Relaxed structures: AgCu4Al3

In AgCu4Al3, one Ag atom in 4 was replaced by Cd, Au or Pb. All runs used one cell of 32 atoms, in which the atoms and the lattice relaxed.

AgCu4Al3 (Pmma), relaxed in r2SCAN:
{"group": "Pmma", "cell": {"a": 8.537, "b": 5.529, "c": 4.507}, "sites": [["Ag", "2c", 0, 0, 0.5], ["Al", "2d", 0, 0.5, 0.5], ["Al", "2e", 0.25, 0, 0.8888], ["Al", "2f", 0.25, 0.5, 0.877], ["Cu", "4g", 0, 0.2612, 0], ["Cu", "4k", 0.25, 0.2637, 0.3622]]}

AgCu4Al3 (Pmma), relaxed in PBEsol:
{"group": "Pmma", "cell": {"a": 8.509, "b": 5.506, "c": 4.5}, "sites": [["Ag", "2c", 0, 0, 0.5], ["Al", "2d", 0, 0.5, 0.5], ["Al", "2e", 0.25, 0, 0.8845], ["Al", "2f", 0.25, 0.5, 0.8772], ["Cu", "4g", 0, 0.2603, 0], ["Cu", "4k", 0.25, 0.2625, 0.3599]]}

AgCu4Al3 (Pmma), relaxed in HSE06:
{"group": "Pmma", "cell": {"a": 8.591, "b": 5.576, "c": 4.559}, "sites": [["Ag", "2c", 0, 0, 0.5], ["Al", "2d", 0, 0.5, 0.5], ["Al", "2e", 0.25, 0, 0.8877], ["Al", "2f", 0.25, 0.5, 0.8747], ["Cu", "4g", 0, 0.2605, 0], ["Cu", "4k", 0.25, 0.2636, 0.3603]]}

Cd substituting for Ag in AgCu4Al3 (Pmma), 1 in 4, relaxed in r2SCAN:
{"group": "C2/m", "cell": {"a": 8.998, "b": 11.136, "c": 8.554, "beta": 90.22}, "sites": [["Ag", "2a", 0, 0, 0], ["Ag", "2b", 0, 0.5, 0], ["Ag", "2d", 0, 0.5, 0.5], ["Al", "4g", 0, 0.2497, 0], ["Al", "4h", 0, 0.2543, 0.5], ["Al", "4i", 0.196, 0.5, 0.2501], ["Al", "4i", 0.2022, 0, 0.2437], ["Al", "8j", 0.1897, 0.2497, 0.2501], ["Cd", "2c", 0, 0, 0.5], ["Cu", "8j", 0.0662, 0.3672, 0.751], ["Cu", "8j", 0.0676, 0.1332, 0.7505], ["Cu", "8j", 0.2496, 0.3684, 0.0016], ["Cu", "8j", 0.2497, 0.1312, 0.499]]}

Cd substituting for Ag in AgCu4Al3 (Pmma), 1 in 4, relaxed in PBEsol:
{"group": "C2/m", "cell": {"a": 8.98, "b": 11.088, "c": 8.532, "beta": 90.22}, "sites": [["Ag", "2a", 0, 0, 0], ["Ag", "2b", 0, 0.5, 0], ["Ag", "2d", 0, 0.5, 0.5], ["Al", "4g", 0, 0.2496, 0], ["Al", "4h", 0, 0.2545, 0.5], ["Al", "4i", 0.1939, 0.5, 0.25], ["Al", "4i", 0.2005, 0, 0.2435], ["Al", "8j", 0.19, 0.2496, 0.2501], ["Cd", "2c", 0, 0, 0.5], ["Cu", "8j", 0.0671, 0.3677, 0.751], ["Cu", "8j", 0.0685, 0.1326, 0.7505], ["Cu", "8j", 0.2495, 0.3688, 0.0017], ["Cu", "8j", 0.2497, 0.1308, 0.499]]}

Cd substituting for Ag in AgCu4Al3 (Pmma), 1 in 4, relaxed in HSE06:
{"group": "C2/m", "cell": {"a": 9.1, "b": 11.219, "c": 8.621, "beta": 90.18}, "sites": [["Ag", "2a", 0, 0, 0], ["Ag", "2b", 0, 0.5, 0], ["Ag", "2d", 0, 0.5, 0.5], ["Al", "4g", 0, 0.2496, 0], ["Al", "4h", 0, 0.2547, 0.5], ["Al", "4i", 0.1955, 0.5, 0.25], ["Al", "4i", 0.2024, 0, 0.2432], ["Al", "8j", 0.1885, 0.2496, 0.2499], ["Cd", "2c", 0, 0, 0.5], ["Cu", "8j", 0.067, 0.3672, 0.751], ["Cu", "8j", 0.0685, 0.1331, 0.7504], ["Cu", "8j", 0.2496, 0.3687, 0.0018], ["Cu", "8j", 0.2497, 0.1309, 0.499]]}

Au substituting for Ag in AgCu4Al3 (Pmma), 1 in 4, relaxed in r2SCAN:
{"group": "C2/m", "cell": {"a": 9.025, "b": 11.046, "c": 8.538, "beta": 90.35}, "sites": [["Ag", "2a", 0, 0, 0], ["Ag", "2b", 0, 0.5, 0], ["Ag", "2d", 0, 0.5, 0.5], ["Al", "4g", 0, 0.2507, 0], ["Al", "4h", 0, 0.2483, 0.5], ["Al", "4i", 0.1921, 0.5, 0.7519], ["Al", "4i", 0.1922, 0, 0.7476], ["Al", "8j", 0.1877, 0.2505, 0.751], ["Au", "2c", 0, 0, 0.5], ["Cu", "8j", 0.0703, 0.1319, 0.2495], ["Cu", "8j", 0.0705, 0.3682, 0.2509], ["Cu", "8j", 0.2485, 0.3688, 0.5009], ["Cu", "8j", 0.2492, 0.1302, 0.9991]]}

Au substituting for Ag in AgCu4Al3 (Pmma), 1 in 4, relaxed in PBEsol:
{"group": "C2/m", "cell": {"a": 9.008, "b": 11.008, "c": 8.51, "beta": 90.27}, "sites": [["Ag", "2a", 0, 0, 0], ["Ag", "2b", 0, 0.5, 0], ["Ag", "2d", 0, 0.5, 0.5], ["Al", "4g", 0, 0.2505, 0], ["Al", "4h", 0, 0.2488, 0.5], ["Al", "4i", 0.1905, 0.5, 0.7515], ["Al", "4i", 0.1908, 0, 0.7482], ["Al", "8j", 0.1882, 0.2504, 0.7509], ["Au", "2c", 0, 0, 0.5], ["Cu", "8j", 0.071, 0.1314, 0.2495], ["Cu", "8j", 0.0712, 0.3688, 0.2507], ["Cu", "8j", 0.2487, 0.3693, 0.5007], ["Cu", "8j", 0.2493, 0.1298, 0.9994]]}

Au substituting for Ag in AgCu4Al3 (Pmma), 1 in 4, relaxed in HSE06:
{"group": "C2/m", "cell": {"a": 9.126, "b": 11.132, "c": 8.593, "beta": 90.38}, "sites": [["Ag", "2a", 0, 0, 0], ["Ag", "2b", 0, 0.5, 0], ["Ag", "2d", 0, 0.5, 0.5], ["Al", "4g", 0, 0.2508, 0], ["Al", "4h", 0, 0.2477, 0.5], ["Al", "4i", 0.1913, 0, 0.7468], ["Al", "4i", 0.1917, 0.5, 0.7523], ["Al", "8j", 0.1868, 0.2506, 0.7511], ["Au", "2c", 0, 0, 0.5], ["Cu", "8j", 0.0709, 0.1316, 0.2497], ["Cu", "8j", 0.0715, 0.3683, 0.2511], ["Cu", "8j", 0.2486, 0.3693, 0.5011], ["Cu", "8j", 0.249, 0.1298, 0.9987]]}

Pb substituting for Ag in AgCu4Al3 (Pmma), 1 in 4, relaxed in r2SCAN:
{"group": "C2/m", "cell": {"a": 9.054, "b": 11.335, "c": 8.523, "beta": 90.27}, "sites": [["Ag", "2a", 0, 0, 0], ["Ag", "2b", 0, 0.5, 0], ["Ag", "2d", 0, 0.5, 0.5], ["Al", "4g", 0, 0.2499, 0], ["Al", "4h", 0, 0.2582, 0.5], ["Al", "4i", 0.1931, 0.5, 0.7521], ["Al", "4i", 0.2137, 0, 0.7626], ["Al", "8j", 0.1869, 0.2475, 0.7505], ["Cu", "8j", 0.0656, 0.365, 0.2488], ["Cu", "8j", 0.0746, 0.138, 0.2464], ["Cu", "8j", 0.2457, 0.3649, 0.4997], ["Cu", "8j", 0.249, 0.3664, 0.9968], ["Pb", "2c", 0, 0, 0.5]]}

Pb substituting for Ag in AgCu4Al3 (Pmma), 1 in 4, relaxed in PBEsol:
{"group": "C2/m", "cell": {"a": 9.043, "b": 11.291, "c": 8.495, "beta": 90.14}, "sites": [["Ag", "2a", 0, 0, 0], ["Ag", "2b", 0, 0.5, 0], ["Ag", "2d", 0, 0.5, 0.5], ["Al", "4g", 0, 0.2499, 0], ["Al", "4h", 0, 0.2588, 0.5], ["Al", "4i", 0.1918, 0.5, 0.7516], ["Al", "4i", 0.2121, 0, 0.7633], ["Al", "8j", 0.1869, 0.2474, 0.7501], ["Cu", "8j", 0.0665, 0.3656, 0.2485], ["Cu", "8j", 0.0755, 0.1377, 0.2462], ["Cu", "8j", 0.2458, 0.3654, 0.4996], ["Cu", "8j", 0.2489, 0.3666, 0.9966], ["Pb", "2c", 0, 0, 0.5]]}

Pb substituting for Ag in AgCu4Al3 (Pmma), 1 in 4, relaxed in HSE06:
{"group": "C2/m", "cell": {"a": 9.174, "b": 11.423, "c": 8.567, "beta": 90.29}, "sites": [["Ag", "2a", 0, 0, 0], ["Ag", "2b", 0, 0.5, 0], ["Ag", "2d", 0, 0.5, 0.5], ["Al", "4g", 0, 0.2495, 0], ["Al", "4h", 0, 0.2584, 0.5], ["Al", "4i", 0.1919, 0.5, 0.7521], ["Al", "4i", 0.2145, 0, 0.7622], ["Al", "8j", 0.1853, 0.2473, 0.7504], ["Cu", "8j", 0.0665, 0.3648, 0.2489], ["Cu", "8j", 0.0764, 0.1378, 0.247], ["Cu", "8j", 0.2454, 0.3653, 0.4998], ["Cu", "8j", 0.249, 0.3669, 0.9967], ["Pb", "2c", 0, 0, 0.5]]}
